Relaxed structures: C19H14F6N2

Hydrostatic pressure was applied to C19H14F6N2. The atoms and the lattice relaxed at each pressure.

C19H14F6N2 (P-1), at 0.5 GPa, relaxed in HSE06+D3 (VASP):
{"group": "P-1", "cell": {"a": 8.884, "b": 8.997, "c": 11.242, "alpha": 88.82, "beta": 80.91, "gamma": 64.55}, "sites": [["C", "2i", 0.0209, 0.3198, 0.3026], ["C", "2i", 0.0482, 0.4155, 0.2127], ["C", "2i", 0.0827, 0.2006, 0.5019], ["C", "2i", 0.0958, 0.7577, 0.7107], ["C", "2i", 0.1035, 0.2935, 0.403], ["C", "2i", 0.1608, 0.4824, 0.2255], ["C", "2i", 0.1647, 0.1852, 0.5968], ["C", "2i", 0.1947, 0.5891, 0.1297], ["C", "2i", 0.2158, 0.3685, 0.4063], ["C", "2i", 0.2779, 0.2588, 0.6011], ["C", "2i", 0.2835, 0.1802, 0.9087], ["C", "2i", 0.2847, 0.0664, 0.9939], ["C", "2i", 0.3033, 0.347, 0.5036], ["C", "2i", 0.3499, 0.1282, 0.7885], ["C", "2i", 0.3504, 0.9006, 0.9594], ["C", "2i", 0.3524, 0.8002, 0.3503], ["C", "2i", 0.4179, 0.8484, 0.8396], ["C", "2i", 0.419, 0.9614, 0.7543], ["C", "2i", 0.4697, 0.3154, 0.7084], ["F", "2i", 0.0137, 0.9239, 0.7172], ["F", "2i", 0.1241, 0.7491, 0.1672], ["F", "2i", 0.1325, 0.58, 0.0296], ["F", "2i", 0.1655, 0.7132, 0.8105], ["F", "2i", 0.2245, 0.7159, 0.6168], ["F", "2i", 0.3612, 0.544, 0.0955], ["H", "2i", 0.0023, 0.857, 0.4957], ["H", "2i", 0.0144, 0.5624, 0.8647], ["H", "2i", 0.1416, 0.1174, 0.6721], ["H", "2i", 0.2316, 0.3099, 0.9349], ["H", "2i", 0.2345, 0.1073, 0.0876], ["H", "2i", 0.2689, 0.7401, 0.3518], ["H", "2i", 0.3035, 0.9118, 0.3006], ["H", "2i", 0.3503, 0.8365, 0.4427], ["H", "2i", 0.3506, 0.8121, 0.0259], ["H", "2i", 0.3876, 0.4054, 0.4992], ["H", "2i", 0.4264, 0.4342, 0.6673], ["H", "2i", 0.4662, 0.3409, 0.8034], ["H", "2i", 0.4697, 0.7194, 0.8119], ["H", "2i", 0.4723, 0.9208, 0.6607], ["N", "2i", 0.2418, 0.4616, 0.3163], ["N", "2i", 0.3498, 0.2461, 0.702]]}

C19H14F6N2 (P-1), at 0.5 GPa, relaxed in rVV10 (our DFT code):
{"group": "P-1", "cell": {"a": 8.808, "b": 8.946, "c": 11.249, "alpha": 89.2, "beta": 80.67, "gamma": 64.2}, "sites": [["C", "2i", 0.0176, 0.3212, 0.3021], ["C", "2i", 0.0452, 0.4184, 0.2119], ["C", "2i", 0.0806, 0.2002, 0.5017], ["C", "2i", 0.1006, 0.7567, 0.7109], ["C", "2i", 0.1017, 0.2942, 0.4028], ["C", "2i", 0.1596, 0.4857, 0.2244], ["C", "2i", 0.1638, 0.1844, 0.5973], ["C", "2i", 0.1939, 0.5931, 0.1284], ["C", "2i", 0.2164, 0.3701, 0.4062], ["C", "2i", 0.2785, 0.2587, 0.602], ["C", "2i", 0.2822, 0.1827, 0.9129], ["C", "2i", 0.283, 0.0679, 0.9985], ["C", "2i", 0.3051, 0.3478, 0.5036], ["C", "2i", 0.3462, 0.8034, 0.3507], ["C", "2i", 0.3501, 0.1285, 0.7915], ["C", "2i", 0.3512, 0.8991, 0.9634], ["C", "2i", 0.4203, 0.8447, 0.8423], ["C", "2i", 0.4212, 0.9587, 0.7564], ["C", "2i", 0.4732, 0.317, 0.7102], ["F", "2i", 0.0162, 0.9274, 0.717], ["F", "2i", 0.1215, 0.7573, 0.167], ["F", "2i", 0.1295, 0.5847, 0.027], ["F", "2i", 0.1714, 0.7131, 0.812], ["F", "2i", 0.2341, 0.7124, 0.6151], ["F", "2i", 0.3651, 0.5457, 0.0923], ["H", "2i", 0.0057, 0.8577, 0.4963], ["H", "2i", 0.0185, 0.559, 0.8657], ["H", "2i", 0.1403, 0.1159, 0.6728], ["H", "2i", 0.2291, 0.3145, 0.9396], ["H", "2i", 0.2312, 0.1103, 0.093], ["H", "2i", 0.26, 0.7443, 0.3526], ["H", "2i", 0.2975, 0.9169, 0.3014], ["H", "2i", 0.3455, 0.8392, 0.4437], ["H", "2i", 0.3514, 0.8099, 0.0301], ["H", "2i", 0.3911, 0.4062, 0.4996], ["H", "2i", 0.4295, 0.4372, 0.6691], ["H", "2i", 0.4699, 0.3426, 0.8059], ["H", "2i", 0.4738, 0.7135, 0.814], ["H", "2i", 0.4751, 0.9168, 0.6618], ["N", "2i", 0.2432, 0.4645, 0.3158], ["N", "2i", 0.3495, 0.2479, 0.7043]]}

C19H14F6N2 (P-1), at 0.5 GPa, relaxed in r2SCAN+rVV10 (our DFT code):
{"group": "P-1", "cell": {"a": 8.795, "b": 8.912, "c": 11.166, "alpha": 89.18, "beta": 80.75, "gamma": 64.17}, "sites": [["C", "2i", 0.0192, 0.3204, 0.3016], ["C", "2i", 0.0464, 0.4172, 0.2111], ["C", "2i", 0.0803, 0.2012, 0.502], ["C", "2i", 0.0976, 0.7587, 0.7117], ["C", "2i", 0.1019, 0.2947, 0.4028], ["C", "2i", 0.1593, 0.4853, 0.2244], ["C", "2i", 0.1625, 0.186, 0.5981], ["C", "2i", 0.1937, 0.5928, 0.1285], ["C", "2i", 0.215, 0.3712, 0.4066], ["C", "2i", 0.2764, 0.2605, 0.6029], ["C", "2i", 0.2819, 0.1811, 0.9134], ["C", "2i", 0.2843, 0.0647, 0.998], ["C", "2i", 0.3029, 0.3497, 0.5046], ["C", "2i", 0.3488, 0.1292, 0.7916], ["C", "2i", 0.3513, 0.8017, 0.3498], ["C", "2i", 0.3528, 0.8967, 0.9613], ["C", "2i", 0.4204, 0.9601, 0.7548], ["C", "2i", 0.4209, 0.8446, 0.8397], ["C", "2i", 0.4692, 0.3185, 0.7119], ["F", "2i", 0.0132, 0.9271, 0.7173], ["F", "2i", 0.1254, 0.7542, 0.1682], ["F", "2i", 0.1277, 0.5873, 0.0287], ["F", "2i", 0.1664, 0.7161, 0.8125], ["F", "2i", 0.2291, 0.7151, 0.6172], ["F", "2i", 0.3628, 0.5432, 0.0918], ["H", "2i", 0.0056, 0.8567, 0.4962], ["H", "2i", 0.016, 0.5613, 0.8671], ["H", "2i", 0.1391, 0.1179, 0.6739], ["H", "2i", 0.2285, 0.3126, 0.9411], ["H", "2i", 0.2335, 0.1054, 0.0931], ["H", "2i", 0.2648, 0.7435, 0.3518], ["H", "2i", 0.3029, 0.9155, 0.3009], ["H", "2i", 0.3519, 0.8365, 0.443], ["H", "2i", 0.3543, 0.8063, 0.0274], ["H", "2i", 0.3883, 0.4082, 0.5007], ["H", "2i", 0.4252, 0.4391, 0.6716], ["H", "2i", 0.4666, 0.3425, 0.8079], ["H", "2i", 0.4737, 0.9202, 0.6598], ["H", "2i", 0.4747, 0.7138, 0.8103], ["N", "2i", 0.2414, 0.4652, 0.3161], ["N", "2i", 0.3464, 0.2499, 0.7056]]}

C19H14F6N2 (P-1), at 0.5 GPa, relaxed in LDA (CP2K):
{"group": "P-1", "cell": {"a": 8.648, "b": 8.775, "c": 11.078, "alpha": 89.3, "beta": 80.48, "gamma": 63.76}, "sites": [["C", "2i", 0.0169, 0.3209, 0.3017], ["C", "2i", 0.0441, 0.4187, 0.2105], ["C", "2i", 0.0791, 0.2001, 0.5025], ["C", "2i", 0.1007, 0.7585, 0.7111], ["C", "2i", 0.1009, 0.2947, 0.4031], ["C", "2i", 0.1584, 0.4873, 0.2231], ["C", "2i", 0.1631, 0.1843, 0.5988], ["C", "2i", 0.1925, 0.5956, 0.1273], ["C", "2i", 0.216, 0.3714, 0.4063], ["C", "2i", 0.2781, 0.2595, 0.6032], ["C", "2i", 0.2849, 0.1833, 0.9157], ["C", "2i", 0.2868, 0.067, 0.0016], ["C", "2i", 0.3052, 0.349, 0.5044], ["C", "2i", 0.3458, 0.798, 0.3497], ["C", "2i", 0.3511, 0.1287, 0.7929], ["C", "2i", 0.3547, 0.896, 0.9654], ["C", "2i", 0.4221, 0.9567, 0.7568], ["C", "2i", 0.4225, 0.8411, 0.8429], ["C", "2i", 0.4703, 0.3211, 0.7119], ["F", "2i", 0.014, 0.9308, 0.7167], ["F", "2i", 0.1196, 0.7609, 0.1669], ["F", "2i", 0.1274, 0.5876, 0.026], ["F", "2i", 0.1711, 0.7155, 0.8126], ["F", "2i", 0.2356, 0.713, 0.6149], ["F", "2i", 0.3654, 0.5464, 0.0908], ["H", "2i", 0.01, 0.8577, 0.4952], ["H", "2i", 0.0202, 0.5599, 0.8689], ["H", "2i", 0.1394, 0.115, 0.6762], ["H", "2i", 0.2312, 0.3184, 0.9432], ["H", "2i", 0.236, 0.1105, 0.0982], ["H", "2i", 0.26, 0.7352, 0.3509], ["H", "2i", 0.2931, 0.9151, 0.3011], ["H", "2i", 0.3429, 0.835, 0.4448], ["H", "2i", 0.3561, 0.8047, 0.0332], ["H", "2i", 0.3928, 0.4084, 0.5006], ["H", "2i", 0.4222, 0.4448, 0.671], ["H", "2i", 0.4654, 0.349, 0.8093], ["H", "2i", 0.4769, 0.914, 0.6602], ["H", "2i", 0.4779, 0.7066, 0.8135], ["N", "2i", 0.2424, 0.4661, 0.3152], ["N", "2i", 0.3499, 0.2485, 0.7056]]}

C19H14F6N2 (P-1), at 1 GPa, relaxed in HSE06+D3 (VASP):
{"group": "P-1", "cell": {"a": 8.733, "b": 8.941, "c": 11.181, "alpha": 88.51, "beta": 80.55, "gamma": 64.19}, "sites": [["C", "2i", 0.0155, 0.324, 0.3038], ["C", "2i", 0.0425, 0.4209, 0.2134], ["C", "2i", 0.0823, 0.1994, 0.5023], ["C", "2i", 0.1023, 0.2942, 0.4031], ["C", "2i", 0.106, 0.7508, 0.7079], ["C", "2i", 0.1591, 0.4857, 0.2246], ["C", "2i", 0.1669, 0.1822, 0.597], ["C", "2i", 0.1925, 0.5935, 0.1279], ["C", "2i", 0.218, 0.3679, 0.4052], ["C", "2i", 0.2807, 0.0725, 0.9996], ["C", "2i", 0.2816, 0.2564, 0.6009], ["C", "2i", 0.2826, 0.1843, 0.9119], ["C", "2i", 0.3085, 0.3443, 0.502], ["C", "2i", 0.3416, 0.8095, 0.3462], ["C", "2i", 0.3467, 0.9048, 0.9676], ["C", "2i", 0.3505, 0.1286, 0.7915], ["C", "2i", 0.4164, 0.8486, 0.8477], ["C", "2i", 0.4197, 0.9596, 0.7598], ["C", "2i", 0.4765, 0.3123, 0.7084], ["F", "2i", 0.0232, 0.9186, 0.7179], ["F", "2i", 0.1167, 0.7554, 0.1646], ["F", "2i", 0.1317, 0.5822, 0.0269], ["F", "2i", 0.1815, 0.7004, 0.8058], ["F", "2i", 0.2343, 0.7108, 0.611], ["F", "2i", 0.362, 0.5499, 0.0942], ["H", "2i", 0.004, 0.8585, 0.495], ["H", "2i", 0.0231, 0.5543, 0.8634], ["H", "2i", 0.1442, 0.1131, 0.6726], ["H", "2i", 0.2293, 0.1164, 0.0934], ["H", "2i", 0.2315, 0.3153, 0.9363], ["H", "2i", 0.2543, 0.7519, 0.3483], ["H", "2i", 0.2969, 0.9197, 0.293], ["H", "2i", 0.3367, 0.8495, 0.4386], ["H", "2i", 0.3456, 0.818, 0.0362], ["H", "2i", 0.3954, 0.4016, 0.4967], ["H", "2i", 0.4364, 0.4295, 0.6635], ["H", "2i", 0.4686, 0.7179, 0.822], ["H", "2i", 0.4689, 0.3427, 0.8036], ["H", "2i", 0.4746, 0.9161, 0.666], ["N", "2i", 0.2439, 0.4621, 0.3146], ["N", "2i", 0.3533, 0.2445, 0.7025]]}

C19H14F6N2 (P-1), at 1 GPa, relaxed in rVV10 (our DFT code):
{"group": "P-1", "cell": {"a": 8.648, "b": 8.927, "c": 11.205, "alpha": 88.74, "beta": 80.36, "gamma": 63.73}, "sites": [["C", "2i", 0.0113, 0.3264, 0.3035], ["C", "2i", 0.0388, 0.4246, 0.2129], ["C", "2i", 0.0808, 0.1985, 0.5016], ["C", "2i", 0.1003, 0.2952, 0.4029], ["C", "2i", 0.1125, 0.7476, 0.7081], ["C", "2i", 0.1578, 0.489, 0.2238], ["C", "2i", 0.1668, 0.1806, 0.597], ["C", "2i", 0.1913, 0.5973, 0.127], ["C", "2i", 0.2188, 0.3691, 0.4051], ["C", "2i", 0.2778, 0.0744, 0.0038], ["C", "2i", 0.2805, 0.1865, 0.9156], ["C", "2i", 0.283, 0.2551, 0.6014], ["C", "2i", 0.3109, 0.3441, 0.5021], ["C", "2i", 0.3342, 0.8133, 0.3451], ["C", "2i", 0.3459, 0.9043, 0.9716], ["C", "2i", 0.3509, 0.1283, 0.7944], ["C", "2i", 0.4186, 0.8457, 0.851], ["C", "2i", 0.4221, 0.957, 0.7623], ["C", "2i", 0.4801, 0.3129, 0.7104], ["F", "2i", 0.0274, 0.9194, 0.7198], ["F", "2i", 0.1116, 0.7632, 0.1642], ["F", "2i", 0.13, 0.5855, 0.0244], ["F", "2i", 0.1915, 0.6951, 0.8061], ["F", "2i", 0.244, 0.7072, 0.6086], ["F", "2i", 0.3658, 0.5528, 0.0926], ["H", "2i", 0.0067, 0.8595, 0.4965], ["H", "2i", 0.0281, 0.5499, 0.864], ["H", "2i", 0.144, 0.1103, 0.6724], ["H", "2i", 0.2238, 0.12, 0.098], ["H", "2i", 0.2285, 0.3192, 0.9401], ["H", "2i", 0.2446, 0.7565, 0.3476], ["H", "2i", 0.2895, 0.9242, 0.2914], ["H", "2i", 0.3295, 0.854, 0.4378], ["H", "2i", 0.3442, 0.8174, 0.0406], ["H", "2i", 0.3995, 0.401, 0.4973], ["H", "2i", 0.4401, 0.4307, 0.6649], ["H", "2i", 0.4716, 0.3439, 0.8061], ["H", "2i", 0.4724, 0.7134, 0.8252], ["H", "2i", 0.4781, 0.912, 0.6679], ["N", "2i", 0.2454, 0.4647, 0.3143], ["N", "2i", 0.3536, 0.2451, 0.7046]]}

C19H14F6N2 (P-1), at 1 GPa, relaxed in r2SCAN+D3(BJ) (our DFT code):
{"group": "P-1", "cell": {"a": 8.681, "b": 8.916, "c": 11.139, "alpha": 88.59, "beta": 80.45, "gamma": 63.67}, "sites": [["C", "2i", 0.0141, 0.3251, 0.3032], ["C", "2i", 0.041, 0.4229, 0.2124], ["C", "2i", 0.0815, 0.1992, 0.502], ["C", "2i", 0.1015, 0.295, 0.403], ["C", "2i", 0.1076, 0.7501, 0.7083], ["C", "2i", 0.1581, 0.4877, 0.224], ["C", "2i", 0.1664, 0.1816, 0.5976], ["C", "2i", 0.1911, 0.5966, 0.1273], ["C", "2i", 0.2182, 0.369, 0.4054], ["C", "2i", 0.2802, 0.0723, 0.0031], ["C", "2i", 0.2813, 0.2559, 0.602], ["C", "2i", 0.2819, 0.1849, 0.9153], ["C", "2i", 0.3088, 0.3446, 0.5028], ["C", "2i", 0.3407, 0.8106, 0.345], ["C", "2i", 0.347, 0.9033, 0.9704], ["C", "2i", 0.3502, 0.1283, 0.7941], ["C", "2i", 0.4174, 0.8464, 0.8495], ["C", "2i", 0.4202, 0.9581, 0.7614], ["C", "2i", 0.4754, 0.3136, 0.711], ["F", "2i", 0.0233, 0.9191, 0.7177], ["F", "2i", 0.1161, 0.759, 0.1656], ["F", "2i", 0.1275, 0.5882, 0.0268], ["F", "2i", 0.1829, 0.7004, 0.8067], ["F", "2i", 0.2374, 0.7087, 0.611], ["F", "2i", 0.3623, 0.5503, 0.0919], ["H", "2i", 0.005, 0.8586, 0.496], ["H", "2i", 0.0248, 0.5523, 0.8648], ["H", "2i", 0.1439, 0.1121, 0.6734], ["H", "2i", 0.228, 0.1167, 0.0974], ["H", "2i", 0.2305, 0.3168, 0.9402], ["H", "2i", 0.2525, 0.7539, 0.3469], ["H", "2i", 0.2958, 0.9219, 0.2922], ["H", "2i", 0.3365, 0.8498, 0.4378], ["H", "2i", 0.3459, 0.8161, 0.0391], ["H", "2i", 0.3963, 0.4015, 0.498], ["H", "2i", 0.4339, 0.4315, 0.6663], ["H", "2i", 0.4674, 0.3431, 0.8068], ["H", "2i", 0.4704, 0.7149, 0.8233], ["H", "2i", 0.4749, 0.9145, 0.6669], ["N", "2i", 0.2443, 0.4638, 0.3146], ["N", "2i", 0.3516, 0.2453, 0.7049]]}

C19H14F6N2 (P-1), at 1 GPa, relaxed in LDA (CP2K):
{"group": "P-1", "cell": {"a": 8.531, "b": 8.758, "c": 10.991, "alpha": 89.05, "beta": 80.1, "gamma": 63.38}, "sites": [["C", "2i", 0.0117, 0.3247, 0.3036], ["C", "2i", 0.0375, 0.4245, 0.2121], ["C", "2i", 0.081, 0.197, 0.503], ["C", "2i", 0.1006, 0.2944, 0.4037], ["C", "2i", 0.1096, 0.7523, 0.7079], ["C", "2i", 0.1556, 0.4905, 0.2233], ["C", "2i", 0.1671, 0.1796, 0.5993], ["C", "2i", 0.1885, 0.5998, 0.1264], ["C", "2i", 0.2182, 0.3701, 0.406], ["C", "2i", 0.2825, 0.2558, 0.6038], ["C", "2i", 0.2828, 0.0718, 0.0085], ["C", "2i", 0.2839, 0.1859, 0.9203], ["C", "2i", 0.3102, 0.3455, 0.5039], ["C", "2i", 0.3368, 0.8054, 0.345], ["C", "2i", 0.3506, 0.8997, 0.9741], ["C", "2i", 0.3522, 0.1281, 0.7969], ["C", "2i", 0.4211, 0.8415, 0.8511], ["C", "2i", 0.4232, 0.9549, 0.7625], ["C", "2i", 0.4754, 0.3182, 0.7135], ["F", "2i", 0.0221, 0.9256, 0.7167], ["F", "2i", 0.1115, 0.7663, 0.1659], ["F", "2i", 0.1236, 0.5907, 0.0244], ["F", "2i", 0.1848, 0.7044, 0.8082], ["F", "2i", 0.2442, 0.7083, 0.6087], ["F", "2i", 0.3641, 0.5515, 0.0893], ["H", "2i", 0.0085, 0.8615, 0.4947], ["H", "2i", 0.0307, 0.5505, 0.8663], ["H", "2i", 0.1447, 0.1085, 0.6769], ["H", "2i", 0.2304, 0.1178, 0.1055], ["H", "2i", 0.2312, 0.3218, 0.9466], ["H", "2i", 0.2484, 0.7446, 0.3471], ["H", "2i", 0.2869, 0.9208, 0.2931], ["H", "2i", 0.3311, 0.8462, 0.4404], ["H", "2i", 0.35, 0.8103, 0.0438], ["H", "2i", 0.3995, 0.4043, 0.4994], ["H", "2i", 0.4298, 0.4403, 0.6694], ["H", "2i", 0.4665, 0.3499, 0.8116], ["H", "2i", 0.4766, 0.706, 0.823], ["H", "2i", 0.4797, 0.9097, 0.6654], ["N", "2i", 0.2439, 0.466, 0.3143], ["N", "2i", 0.3531, 0.2462, 0.7074]]}

C19H14F6N2 (P-1), at 1.5 GPa, relaxed in r2SCAN+rVV10 (our DFT code):
{"group": "P-1", "cell": {"a": 8.609, "b": 8.791, "c": 11.009, "alpha": 89.71, "beta": 80.57, "gamma": 63.86}, "sites": [["C", "2i", 0.0143, 0.3222, 0.3013], ["C", "2i", 0.04, 0.4217, 0.2109], ["C", "2i", 0.0809, 0.1977, 0.5015], ["C", "2i", 0.1009, 0.2941, 0.4025], ["C", "2i", 0.1051, 0.7573, 0.7126], ["C", "2i", 0.1557, 0.4898, 0.2241], ["C", "2i", 0.1642, 0.1832, 0.5989], ["C", "2i", 0.1905, 0.5973, 0.1268], ["C", "2i", 0.2157, 0.3722, 0.4067], ["C", "2i", 0.2782, 0.2606, 0.6048], ["C", "2i", 0.2828, 0.1825, 0.9202], ["C", "2i", 0.2849, 0.064, 0.0046], ["C", "2i", 0.3058, 0.3503, 0.5057], ["C", "2i", 0.3437, 0.8069, 0.3485], ["C", "2i", 0.3498, 0.1301, 0.7959], ["C", "2i", 0.3544, 0.8936, 0.9652], ["C", "2i", 0.4227, 0.9585, 0.7565], ["C", "2i", 0.4236, 0.8411, 0.8412], ["C", "2i", 0.4739, 0.3196, 0.7152], ["F", "2i", 0.0178, 0.9286, 0.722], ["F", "2i", 0.1184, 0.5947, 0.0279], ["F", "2i", 0.1253, 0.7609, 0.1679], ["F", "2i", 0.1773, 0.7112, 0.8134], ["F", "2i", 0.2387, 0.7148, 0.6153], ["F", "2i", 0.3638, 0.5417, 0.0858], ["H", "2i", 0.0052, 0.8624, 0.4978], ["H", "2i", 0.026, 0.5543, 0.867], ["H", "2i", 0.1411, 0.1138, 0.6751], ["H", "2i", 0.2295, 0.3157, 0.9498], ["H", "2i", 0.2345, 0.1048, 0.1016], ["H", "2i", 0.2529, 0.7508, 0.3534], ["H", "2i", 0.2958, 0.9209, 0.298], ["H", "2i", 0.347, 0.8444, 0.442], ["H", "2i", 0.3566, 0.8017, 0.0312], ["H", "2i", 0.3923, 0.41, 0.5022], ["H", "2i", 0.431, 0.4411, 0.674], ["H", "2i", 0.4713, 0.3455, 0.8124], ["H", "2i", 0.4761, 0.9185, 0.6595], ["H", "2i", 0.4779, 0.7085, 0.8099], ["N", "2i", 0.2412, 0.4684, 0.3161], ["N", "2i", 0.3465, 0.2527, 0.7098]]}

C19H14F6N2 (P-1), at 1.5 GPa, relaxed in LDA (CP2K):
{"group": "P-1", "cell": {"a": 8.479, "b": 8.685, "c": 10.907, "alpha": 89.88, "beta": 80.36, "gamma": 63.65}, "sites": [["C", "2i", 0.0119, 0.3229, 0.3018], ["C", "2i", 0.0371, 0.4236, 0.2108], ["C", "2i", 0.0803, 0.1964, 0.5021], ["C", "2i", 0.1001, 0.2942, 0.403], ["C", "2i", 0.1079, 0.7568, 0.7117], ["C", "2i", 0.1544, 0.4918, 0.2234], ["C", "2i", 0.1653, 0.1812, 0.5997], ["C", "2i", 0.1893, 0.5991, 0.126], ["C", "2i", 0.2168, 0.3724, 0.4069], ["C", "2i", 0.2799, 0.2595, 0.6057], ["C", "2i", 0.284, 0.1837, 0.9229], ["C", "2i", 0.2858, 0.0654, 0.0085], ["C", "2i", 0.3079, 0.3498, 0.506], ["C", "2i", 0.3388, 0.8045, 0.3489], ["C", "2i", 0.3522, 0.1293, 0.7977], ["C", "2i", 0.356, 0.8929, 0.9692], ["C", "2i", 0.4255, 0.9555, 0.7584], ["C", "2i", 0.4261, 0.8381, 0.8443], ["C", "2i", 0.4758, 0.3209, 0.716], ["F", "2i", 0.0185, 0.9311, 0.7208], ["F", "2i", 0.1179, 0.5942, 0.0251], ["F", "2i", 0.1209, 0.7661, 0.1667], ["F", "2i", 0.1811, 0.7111, 0.8136], ["F", "2i", 0.2448, 0.7127, 0.6129], ["F", "2i", 0.3664, 0.5433, 0.0849], ["H", "2i", 0.0086, 0.8638, 0.4968], ["H", "2i", 0.031, 0.5521, 0.8681], ["H", "2i", 0.1424, 0.1102, 0.6774], ["H", "2i", 0.2294, 0.3201, 0.9527], ["H", "2i", 0.234, 0.1084, 0.1071], ["H", "2i", 0.2476, 0.7452, 0.3534], ["H", "2i", 0.2869, 0.922, 0.2993], ["H", "2i", 0.3402, 0.8431, 0.4444], ["H", "2i", 0.3579, 0.7999, 0.0366], ["H", "2i", 0.3965, 0.4104, 0.5027], ["H", "2i", 0.4295, 0.4456, 0.675], ["H", "2i", 0.4725, 0.349, 0.8148], ["H", "2i", 0.4813, 0.9134, 0.6597], ["H", "2i", 0.4832, 0.7023, 0.8124], ["N", "2i", 0.2419, 0.4693, 0.3155], ["N", "2i", 0.3498, 0.2512, 0.7106]]}
